Relaxed structures: MnSb2O6

The amount of Bi in MnSb2O6 was varied, by putting it in place of one Sb atom in cells of 54, 27 and 18 atoms. In each cell the atoms and the lattice relaxed.

MnSb2O6 (P-31m), spin-polarized, relaxed in HSE06 (our DFT code):
{"group": "P-31m", "cell": {"a": 5.205, "c": 4.687}, "sites": [["Mn", "1a", 0, 0, 0], ["O", "6k", 0, 0.3583, 0.2724], ["Sb", "2d", "1/3", "2/3", 0.5]]}

MnSb2O6 (P-31m), spin-polarized, relaxed in AM05+U (VASP):
{"group": "P-31m", "cell": {"a": 5.231, "c": 4.692}, "sites": [["Mn", "1a", 0, 0, 0], ["O", "6k", 0, 0.3568, 0.2689], ["Sb", "2d", "1/3", "2/3", 0.5]]}

MnSb2O6 (P-31m), spin-polarized, relaxed in GAM (VASP):
{"group": "P-31m", "cell": {"a": 5.247, "c": 4.764}, "sites": [["Mn", "1a", 0, 0, 0], ["O", "6k", 0, 0.3607, 0.2739], ["Sb", "2d", "1/3", "2/3", 0.5]]}

MnSb2O6 (P-31m), spin-polarized, relaxed in r2SCAN+rVV10 (our DFT code):
{"group": "P-31m", "cell": {"a": 5.208, "c": 4.595}, "sites": [["Mn", "1a", 0, 0, 0], ["O", "6k", 0, 0.356, 0.267], ["Sb", "2d", "1/3", "2/3", 0.5]]}

MnSb2O6 (P-31m), spin-polarized, relaxed in r2SCANh (our DFT code):
{"group": "P-31m", "cell": {"a": 5.199, "c": 4.64}, "sites": [["Mn", "1a", 0, 0, 0], ["O", "6k", 0, 0.3574, 0.2704], ["Sb", "2d", "1/3", "2/3", 0.5]]}

Bi substituting for Sb in MnSb2O6 (P-31m), 8.33% Bi, spin-polarized, relaxed in HSE06 (our DFT code):
{"group": "R32", "cell": {"a": 9.051, "c": 28.113}, "sites": [["Bi", "3a", 0, 0, 0], ["Mn", "18f", 0.0008, 0.6656, 0.0837], ["O", "18f", 0.0918, 0.2125, 0.7049], ["O", "18f", 0.0938, 0.2136, 0.5378], ["O", "18f", 0.0942, 0.2138, 0.2045], ["O", "18f", 0.0945, 0.2137, 0.8712], ["O", "18f", 0.0978, 0.2248, 0.039], ["O", "18f", 0.0979, 0.2135, 0.371], ["Sb", "3b", 0, 0, 0.5], ["Sb", "6c", 0, 0, 0.1667], ["Sb", "6c", 0, 0, 0.3331], ["Sb", "9d", 0, 0.3378, 0], ["Sb", "9e", 0, 0.3335, 0.5]]}

Bi substituting for Sb in MnSb2O6 (P-31m), 8.33% Bi, spin-polarized, relaxed in PBEsol (our DFT code):
{"group": "R32", "cell": {"a": 9.087, "c": 27.496}, "sites": [["Bi", "3a", 0, 0, 0], ["Mn", "18f", 0.0002, 0.6697, 0.5833], ["O", "18f", 0.0949, 0.2143, 0.7066], ["O", "18f", 0.0968, 0.215, 0.5392], ["O", "18f", 0.0979, 0.2153, 0.8725], ["O", "18f", 0.0985, 0.2161, 0.2058], ["O", "18f", 0.1015, 0.2148, 0.3722], ["O", "18f", 0.1032, 0.5409, 0.7073], ["Sb", "3b", 0, 0, 0.5], ["Sb", "6c", 0, 0, 0.1668], ["Sb", "6c", 0, 0, 0.3326], ["Sb", "9d", 0, 0.3377, 0], ["Sb", "9e", 0, 0.3337, 0.5]]}

Bi substituting for Sb in MnSb2O6 (P-31m), 8.33% Bi, spin-polarized, relaxed in r2SCAN (our DFT code):
{"group": "R32", "cell": {"a": 9.073, "c": 27.8}, "sites": [["Bi", "3b", 0, 0, 0.5], ["Mn", "18f", 0.0008, 0.6686, 0.917], ["O", "18f", 0.0928, 0.2131, 0.2057], ["O", "18f", 0.0949, 0.2141, 0.0384], ["O", "18f", 0.0956, 0.2145, 0.7051], ["O", "18f", 0.0958, 0.2143, 0.3718], ["O", "18f", 0.0992, 0.2139, 0.8716], ["O", "18f", 0.1002, 0.2271, 0.5398], ["Sb", "3a", 0, 0, 0], ["Sb", "6c", 0, 0, 0.1671], ["Sb", "6c", 0, 0, 0.3333], ["Sb", "9d", 0, 0.3335, 0], ["Sb", "9e", 0, 0.338, 0.5]]}

Bi substituting for Sb in MnSb2O6 (P-31m), 8.33% Bi, spin-polarized, relaxed in GAM (VASP):
{"group": "R32", "cell": {"a": 9.134, "c": 28.574}, "sites": [["Bi", "3a", 0, 0, 0], ["Mn", "18f", 0.0006, 0.6694, 0.4171], ["O", "18f", 0.0892, 0.2113, 0.7047], ["O", "18f", 0.0919, 0.2126, 0.5376], ["O", "18f", 0.0926, 0.2131, 0.2042], ["O", "18f", 0.0929, 0.2128, 0.8709], ["O", "18f", 0.097, 0.227, 0.0392], ["O", "18f", 0.0973, 0.2126, 0.3707], ["Sb", "3b", 0, 0, 0.5], ["Sb", "6c", 0, 0, 0.1667], ["Sb", "6c", 0, 0, 0.333], ["Sb", "9d", 0, 0.3391, 0], ["Sb", "9e", 0, 0.3337, 0.5]]}

Bi substituting for Sb in MnSb2O6 (P-31m), 8.33% Bi, spin-polarized, relaxed in r2SCAN+rVV10 (our DFT code):
{"group": "R32", "cell": {"a": 9.058, "c": 27.534}, "sites": [["Bi", "3a", 0, 0, 0], ["Mn", "18f", 0.0008, 0.6685, 0.417], ["O", "18f", 0.0932, 0.2134, 0.706], ["O", "18f", 0.0952, 0.2143, 0.5388], ["O", "18f", 0.096, 0.2147, 0.2054], ["O", "18f", 0.0962, 0.2145, 0.8721], ["O", "18f", 0.0995, 0.2141, 0.3719], ["O", "18f", 0.1007, 0.2274, 0.0401], ["Sb", "3b", 0, 0, 0.5], ["Sb", "6c", 0, 0, "1/6"], ["Sb", "6c", 0, 0, 0.3329], ["Sb", "9d", 0, 0.3379, 0], ["Sb", "9e", 0, 0.3335, 0.5]]}

Bi substituting for Sb in MnSb2O6 (P-31m), 8.33% Bi, spin-polarized, relaxed in r2SCANh (our DFT code):
{"group": "R32", "cell": {"a": 9.042, "c": 27.82}, "sites": [["Bi", "3b", 0, 0, 0.5], ["Mn", "18f", 0.0006, 0.6656, 0.5837], ["O", "18f", 0.0923, 0.2128, 0.2053], ["O", "18f", 0.0943, 0.2138, 0.0382], ["O", "18f", 0.0948, 0.2141, 0.7048], ["O", "18f", 0.0951, 0.214, 0.3715], ["O", "18f", 0.0985, 0.2137, 0.8714], ["O", "18f", 0.0988, 0.2258, 0.5395], ["Sb", "3a", 0, 0, 0], ["Sb", "6c", 0, 0, 0.167], ["Sb", "6c", 0, 0, 0.3333], ["Sb", "9d", 0, 0.3335, 0], ["Sb", "9e", 0, 0.3379, 0.5]]}

Bi substituting for Sb in MnSb2O6 (P-31m), 16.7% Bi, spin-polarized, relaxed in HSE06 (our DFT code):
{"group": "R32", "cell": {"a": 9.088, "c": 14.049}, "sites": [["Bi", "3a", 0, 0, 0], ["Mn", "9e", 0, 0.6696, 0.5], ["O", "18f", 0.0916, 0.2125, 0.7432], ["O", "18f", 0.0971, 0.2129, 0.4084], ["O", "18f", 0.0978, 0.2249, 0.0777], ["Sb", "6c", 0, 0, 0.3324], ["Sb", "9d", 0, 0.3379, 0]]}

Bi substituting for Sb in MnSb2O6 (P-31m), 16.7% Bi, spin-polarized, relaxed in PBEsol (our DFT code):
{"group": "R32", "cell": {"a": 9.13, "c": 13.671}, "sites": [["Bi", "3a", 0, 0, 0], ["Mn", "9e", 0, 0.6745, 0.5], ["O", "18f", 0.0949, 0.2146, 0.7474], ["O", "18f", 0.1003, 0.2136, 0.4105], ["O", "18f", 0.1014, 0.5415, 0.7476], ["Sb", "6c", 0, 0, 0.3302], ["Sb", "9d", 0, 0.3375, 0]]}

Bi substituting for Sb in MnSb2O6 (P-31m), 16.7% Bi, spin-polarized, relaxed in r2SCAN (our DFT code):
{"group": "R32", "cell": {"a": 9.113, "c": 13.878}, "sites": [["Bi", "3a", 0, 0, 0], ["Mn", "9e", 0, 0.6702, 0.5], ["O", "18f", 0.0928, 0.2131, 0.7449], ["O", "18f", 0.0983, 0.2132, 0.4094], ["O", "18f", 0.1006, 0.2274, 0.0792], ["Sb", "6c", 0, 0, 0.3319], ["Sb", "9d", 0, 0.338, 0]]}

Bi substituting for Sb in MnSb2O6 (P-31m), 16.7% Bi, spin-polarized, relaxed in GAM (VASP):
{"group": "R32", "cell": {"a": 9.185, "c": 14.281}, "sites": [["Bi", "3a", 0, 0, 0], ["Mn", "9e", 0, 0.6721, 0.5], ["O", "18f", 0.089, 0.2112, 0.7429], ["O", "18f", 0.0963, 0.2118, 0.4076], ["O", "18f", 0.0973, 0.2274, 0.0779], ["Sb", "6c", 0, 0, 0.3319], ["Sb", "9d", 0, 0.3391, 0]]}

Bi substituting for Sb in MnSb2O6 (P-31m), 16.7% Bi, spin-polarized, relaxed in r2SCAN+rVV10 (our DFT code):
{"group": "R32", "cell": {"a": 9.098, "c": 13.739}, "sites": [["Bi", "3a", 0, 0, 0], ["Mn", "9e", 0, 0.6697, 0.5], ["O", "18f", 0.0932, 0.2134, 0.7456], ["O", "18f", 0.0986, 0.2133, 0.41], ["O", "18f", 0.1012, 0.2278, 0.0798], ["Sb", "6c", 0, 0, 0.3318], ["Sb", "9d", 0, 0.338, 0]]}

Bi substituting for Sb in MnSb2O6 (P-31m), 16.7% Bi, spin-polarized, relaxed in r2SCANh (our DFT code):
{"group": "R32", "cell": {"a": 9.08, "c": 13.896}, "sites": [["Bi", "3a", 0, 0, 0], ["Mn", "9e", 0, 0.6692, 0.5], ["O", "18f", 0.0921, 0.2127, 0.7441], ["O", "18f", 0.0976, 0.213, 0.409], ["O", "18f", 0.099, 0.226, 0.0785], ["Sb", "6c", 0, 0, 0.3323], ["Sb", "9d", 0, 0.338, 0]]}

Bi substituting for Sb in MnSb2O6 (P-31m), 25% Bi, spin-polarized, relaxed in HSE06 (our DFT code):
{"group": "P312", "cell": {"a": 5.265, "c": 9.362}, "sites": [["Bi", "1c", "1/3", "2/3", 0], ["Mn", "2g", 0, 0, 0.2529], ["O", "6l", 0.0003, 0.3598, 0.3871], ["O", "6l", 0.3589, 0.0142, 0.8826], ["Sb", "1d", "1/3", "2/3", 0.5], ["Sb", "1e", "2/3", "1/3", 0], ["Sb", "1f", "2/3", "1/3", 0.5]]}

Bi substituting for Sb in MnSb2O6 (P-31m), 25% Bi, spin-polarized, relaxed in PBEsol (our DFT code):
{"group": "P312", "cell": {"a": 5.287, "c": 9.099}, "sites": [["Bi", "1c", "1/3", "2/3", 0], ["Mn", "2g", 0, 0, 0.2504], ["O", "6l", 0.0005, 0.3533, 0.3828], ["O", "6l", 0.3499, 0.0182, 0.8766], ["Sb", "1d", "1/3", "2/3", 0.5], ["Sb", "1e", "2/3", "1/3", 0], ["Sb", "1f", "2/3", "1/3", 0.5]]}

Bi substituting for Sb in MnSb2O6 (P-31m), 25% Bi, spin-polarized, relaxed in r2SCAN (our DFT code):
{"group": "P312", "cell": {"a": 5.28, "c": 9.245}, "sites": [["Bi", "1c", "1/3", "2/3", 0], ["Mn", "2g", 0, 0, 0.2525], ["O", "6l", 0.0004, 0.3577, 0.3853], ["O", "6l", 0.3562, 0.0161, 0.88], ["Sb", "1d", "1/3", "2/3", 0.5], ["Sb", "1e", "2/3", "1/3", 0], ["Sb", "1f", "2/3", "1/3", 0.5]]}

Bi substituting for Sb in MnSb2O6 (P-31m), 25% Bi, spin-polarized, relaxed in AM05+U (VASP):
{"group": "P312", "cell": {"a": 5.294, "c": 9.367}, "sites": [["Bi", "1c", "1/3", "2/3", 0], ["Mn", "2g", 0, 0, 0.253], ["O", "6l", 0.0003, 0.3581, 0.3855], ["O", "6l", 0.3574, 0.0154, 0.8803], ["Sb", "1d", "1/3", "2/3", 0.5], ["Sb", "1e", "2/3", "1/3", 0], ["Sb", "1f", "2/3", "1/3", 0.5]]}

Bi substituting for Sb in MnSb2O6 (P-31m), 25% Bi, spin-polarized, relaxed in GAM (VASP):
{"group": "P312", "cell": {"a": 5.327, "c": 9.513}, "sites": [["Bi", "1c", "1/3", "2/3", 0], ["Mn", "2g", 0, 0, 0.2531], ["O", "6l", 0.0004, 0.3624, 0.388], ["O", "6l", 0.3614, 0.0182, 0.8821], ["Sb", "1d", "1/3", "2/3", 0.5], ["Sb", "1e", "2/3", "1/3", 0], ["Sb", "1f", "2/3", "1/3", 0.5]]}

Bi substituting for Sb in MnSb2O6 (P-31m), 25% Bi, spin-polarized, relaxed in r2SCAN+rVV10 (our DFT code):
{"group": "P312", "cell": {"a": 5.272, "c": 9.148}, "sites": [["Bi", "1c", "1/3", "2/3", 0], ["Mn", "2g", 0, 0, 0.2525], ["O", "6l", 0.0004, 0.357, 0.3843], ["O", "6l", 0.3554, 0.0162, 0.8789], ["Sb", "1d", "1/3", "2/3", 0.5], ["Sb", "1e", "2/3", "1/3", 0], ["Sb", "1f", "2/3", "1/3", 0.5]]}

Bi substituting for Sb in MnSb2O6 (P-31m), 25% Bi, spin-polarized, relaxed in r2SCANh (our DFT code):
{"group": "P312", "cell": {"a": 5.262, "c": 9.259}, "sites": [["Bi", "1c", "1/3", "2/3", 0], ["Mn", "2g", 0, 0, 0.2529], ["O", "6l", 0.0003, 0.3589, 0.3861], ["O", "6l", 0.3578, 0.0151, 0.8812], ["Sb", "1d", "1/3", "2/3", 0.5], ["Sb", "1e", "2/3", "1/3", 0], ["Sb", "1f", "2/3", "1/3", 0.5]]}
